Relaxed structures: GaAl6P7

In GaAl6P7, one Al atom in 18 (site 3 of 6) was replaced by Ti, Cd or Hg. All runs used one cell of 42 atoms, in which the atoms and the lattice relaxed.

Ti substituting for Al (site 3 of 6) in GaAl6P7 (Cm), 1 in 18, spin-polarized, relaxed in r2SCAN:
42
Lattice="-1.9075 9.3076 0 7.0384 4.6359 -5.8292 -7.0384 -4.6359 -5.8292" pbc="T T T"
Al -1.903 9.304 -11.655
P -0.494 2.319 -11.601
Al 0.466 3.323 -9.692
P -0.015 5.651 -9.712
Al -2.368 5.977 -9.715
P -2.832 8.304 -9.715
P -4.171 -1.687 -7.772
P -0.473 2.318 -7.772
Al -2.823 2.648 -7.772
Al 3.744 3.988 -7.772
P -3.285 4.968 -7.772
Ga -5.626 5.3 -7.772
P 3.268 6.312 -7.772
Al 0.919 6.652 -7.772
P 0.448 8.976 -7.772
Al -1.9 9.304 -7.772
Al 0.466 3.323 -5.852
Al -3.275 -0.664 -5.824
P -3.776 1.659 -5.836
Al -6.122 2.017 -5.823
P 2.816 2.988 -5.832
P -6.591 4.339 -5.826
P -0.015 5.651 -5.833
Al -2.368 5.977 -5.83
Al 4.193 7.3 -5.821
P -2.832 8.304 -5.83
P 3.726 9.629 -5.828
Ga 1.38 9.971 -5.83
P -4.222 -1.648 -3.884
P -0.494 2.319 -3.943
Al -2.846 2.664 -3.894
Al 3.764 3.972 -3.891
P -3.312 4.993 -3.888
Ga -5.658 5.335 -3.886
P 3.262 6.295 -3.88
Al 0.916 6.653 -3.892
P 0.447 8.975 -3.89
Al -1.903 9.304 -3.89
Ti 0.462 3.328 -1.943
P -0.06 5.712 -1.943
Al -2.405 6.011 -1.943
P -2.857 8.337 -1.943

Ti substituting for Al (site 3 of 6) in GaAl6P7 (Cm), 1 in 18, spin-polarized, relaxed in PBEsol:
42
Lattice="-1.8882 9.2891 0 7.0353 4.6407 -5.8079 -7.0353 -4.6407 -5.8079" pbc="T T T"
P -0.487 2.313 -11.598
Al 0.47 3.317 -9.673
P -0.008 5.64 -9.68
Al -2.356 5.966 -9.68
P -2.813 8.29 -9.68
P -4.183 -1.679 -7.744
P -0.469 2.32 -7.744
Al -2.816 2.643 -7.744
Al 3.744 3.981 -7.744
P -3.278 4.962 -7.744
Ga -5.616 5.287 -7.744
P 3.269 6.302 -7.744
Al 0.925 6.638 -7.744
P 0.464 8.961 -7.744
Al -1.88 9.29 -7.744
Al -3.271 -0.669 -5.802
P -3.765 1.65 -5.813
Al -6.104 2.008 -5.797
P 2.815 2.984 -5.809
Al 0.47 3.317 -5.815
P -6.569 4.327 -5.803
Al -8.917 4.641 -5.808
P -0.008 5.64 -5.808
Al -2.356 5.966 -5.807
Al 4.197 7.292 -5.802
P -2.813 8.29 -5.808
P 3.735 9.617 -5.806
Ga 1.396 9.956 -5.811
P -4.22 -1.657 -3.871
P -0.487 2.313 -3.89
Al -2.838 2.652 -3.878
Al 3.765 3.971 -3.878
P -3.3 4.976 -3.874
Ga -5.639 5.316 -3.869
P 3.27 6.291 -3.866
Al 0.931 6.649 -3.883
P 0.466 8.968 -3.877
Al -1.881 9.282 -3.871
Ti 0.474 3.339 -1.936
P -0.031 5.693 -1.936
Al -2.385 5.983 -1.936
P -2.835 8.305 -1.936

Cd substituting for Al (site 3 of 6) in GaAl6P7 (Cm), 1 in 18, relaxed in r2SCAN:
42
Lattice="-1.8873 9.331 0 7.0702 4.6695 -5.8153 -7.0702 -4.6695 -5.8153" pbc="T T T"
Al -1.88 9.327 -11.623
P -0.546 2.271 -11.52
Al 0.473 3.332 -9.692
P 0.001 5.667 -9.698
Al -2.356 5.974 -9.69
P -2.799 8.304 -9.691
P -4.106 -1.697 -7.754
P -0.464 2.321 -7.754
Al -2.823 2.633 -7.754
Al 3.761 4.02 -7.754
P -3.272 4.955 -7.754
Ga -5.614 5.327 -7.754
P 3.283 6.344 -7.754
Al 0.932 6.67 -7.754
P 0.481 9.007 -7.754
Al -1.872 9.323 -7.754
Al -3.263 -0.679 -5.816
P -3.803 1.643 -5.83
Al -6.148 2.029 -5.823
P 2.831 3.01 -5.814
Al 0.473 3.332 -5.816
P -6.589 4.362 -5.811
P 0.001 5.667 -5.81
Al -2.356 5.974 -5.817
Al 4.213 7.326 -5.793
P -2.799 8.304 -5.817
P 3.763 9.665 -5.817
Ga 1.416 10.016 -5.817
P -0.546 2.271 -3.988
P -4.239 -1.659 -3.878
Al -2.858 2.656 -3.899
Al 3.808 3.991 -3.876
P -3.307 4.996 -3.875
Ga -5.654 5.347 -3.875
P 3.267 6.313 -3.862
Al 0.922 6.698 -3.869
P 0.482 9.032 -3.881
Al -1.88 9.327 -3.884
Cd 0.48 3.351 -1.938
P -0.056 5.811 -1.938
Al -2.384 6.028 -1.938
P -2.85 8.357 -1.938

Cd substituting for Al (site 3 of 6) in GaAl6P7 (Cm), 1 in 18, relaxed in PBEsol:
42
Lattice="-1.8833 9.3118 0 7.056 4.66 -5.803 -7.056 -4.66 -5.803" pbc="T T T"
P -0.54 2.272 -11.508
Al 0.473 3.325 -9.674
P 0.002 5.655 -9.678
Al -2.352 5.96 -9.669
P -2.792 8.287 -9.671
P -4.112 -1.694 -7.737
P -0.461 2.318 -7.737
Al -2.816 2.625 -7.737
Al 3.753 4.012 -7.737
P -3.268 4.943 -7.737
Ga -5.602 5.317 -7.737
P 3.275 6.333 -7.737
Al 0.929 6.658 -7.737
P 0.483 8.991 -7.737
Al -1.867 9.305 -7.737
Al -3.255 -0.678 -5.805
P -3.797 1.639 -5.818
Al -6.138 2.025 -5.813
P 2.826 3.002 -5.801
Al 0.473 3.325 -5.8
P -6.573 4.356 -5.8
Al -8.931 4.65 -5.797
P 0.002 5.655 -5.797
Al -2.352 5.96 -5.805
Al 4.205 7.311 -5.78
P -2.792 8.287 -5.804
P 3.753 9.645 -5.805
Ga 1.413 9.995 -5.805
P -0.54 2.272 -3.966
P -4.23 -1.658 -3.871
Al -2.851 2.651 -3.892
Al 3.801 3.982 -3.867
P -3.303 4.985 -3.866
Ga -5.643 5.335 -3.867
P 3.259 6.299 -3.853
Al 0.918 6.686 -3.859
P 0.483 9.016 -3.872
Al -1.875 9.31 -3.875
Cd 0.479 3.343 -1.934
P -0.055 5.784 -1.934
Al -2.381 6.015 -1.934
P -2.843 8.34 -1.934

Hg substituting for Al (site 3 of 6) in GaAl6P7 (Cm), 1 in 18, relaxed in r2SCAN:
42
Lattice="-1.8867 9.3292 0 7.0689 4.6688 -5.8142 -7.0689 -4.6688 -5.8142" pbc="T T T"
P -0.544 2.272 -11.523
Al 0.474 3.333 -9.691
P 0.001 5.666 -9.696
Al -2.357 5.975 -9.689
P -2.801 8.305 -9.689
P -4.104 -1.697 -7.752
P -0.465 2.321 -7.752
Al -2.823 2.635 -7.752
Al 3.76 4.016 -7.752
P -3.272 4.957 -7.752
Ga -5.615 5.322 -7.752
P 3.283 6.341 -7.752
Al 0.932 6.668 -7.752
P 0.48 9.004 -7.752
Al -1.872 9.322 -7.752
Al -3.265 -0.676 -5.811
P -3.8 1.645 -5.829
Al -6.144 2.027 -5.819
P 2.829 3.008 -5.813
Al 0.474 3.333 -5.814
P -6.588 4.36 -5.81
Al -8.949 4.655 -5.809
P 0.001 5.666 -5.809
Al -2.357 5.975 -5.816
Al 4.211 7.326 -5.795
P -2.801 8.305 -5.816
P 3.763 9.663 -5.816
Ga 1.415 10.012 -5.817
P -0.544 2.272 -3.982
P -4.239 -1.661 -3.877
Al -2.858 2.657 -3.895
Al 3.804 3.992 -3.88
P -3.306 4.995 -3.875
Ga -5.654 5.344 -3.874
P 3.269 6.314 -3.861
Al 0.925 6.696 -3.871
P 0.48 9.029 -3.88
Al -1.88 9.324 -3.881
Hg 0.491 3.353 -1.938
P -0.055 5.807 -1.938
Al -2.386 6.024 -1.938
P -2.849 8.353 -1.938

Hg substituting for Al (site 3 of 6) in GaAl6P7 (Cm), 1 in 18, relaxed in PBEsol:
42
Lattice="-1.8826 9.3105 0 7.055 4.6597 -5.8024 -7.055 -4.6597 -5.8024" pbc="T T T"
P -0.539 2.273 -11.511
Al 0.474 3.327 -9.674
P 0.001 5.655 -9.677
Al -2.352 5.961 -9.669
P -2.793 8.288 -9.669
P -4.109 -1.694 -7.736
P -0.462 2.318 -7.736
Al -2.815 2.627 -7.736
Al 3.751 4.009 -7.736
P -3.267 4.945 -7.736
Ga -5.603 5.313 -7.736
P 3.275 6.33 -7.736
Al 0.929 6.656 -7.736
P 0.482 8.988 -7.736
Al -1.867 9.304 -7.736
Al -3.257 -0.676 -5.8
P -3.794 1.64 -5.817
Al -6.134 2.024 -5.81
P 2.825 3 -5.801
Al 0.474 3.327 -5.799
P -6.573 4.354 -5.8
Al -8.929 4.647 -5.798
P 0.001 5.655 -5.796
Al -2.352 5.961 -5.804
Al 4.203 7.311 -5.782
P -2.793 8.288 -5.804
P 3.753 9.644 -5.804
Ga 1.412 9.992 -5.805
P -0.539 2.273 -3.962
P -4.23 -1.66 -3.87
Al -2.852 2.651 -3.888
Al 3.798 3.984 -3.87
P -3.302 4.984 -3.867
Ga -5.643 5.332 -3.866
P 3.261 6.3 -3.853
Al 0.921 6.684 -3.861
P 0.482 9.014 -3.871
Al -1.874 9.307 -3.873
Hg 0.489 3.344 -1.934
P -0.054 5.781 -1.934
Al -2.381 6.011 -1.934
P -2.842 8.337 -1.934
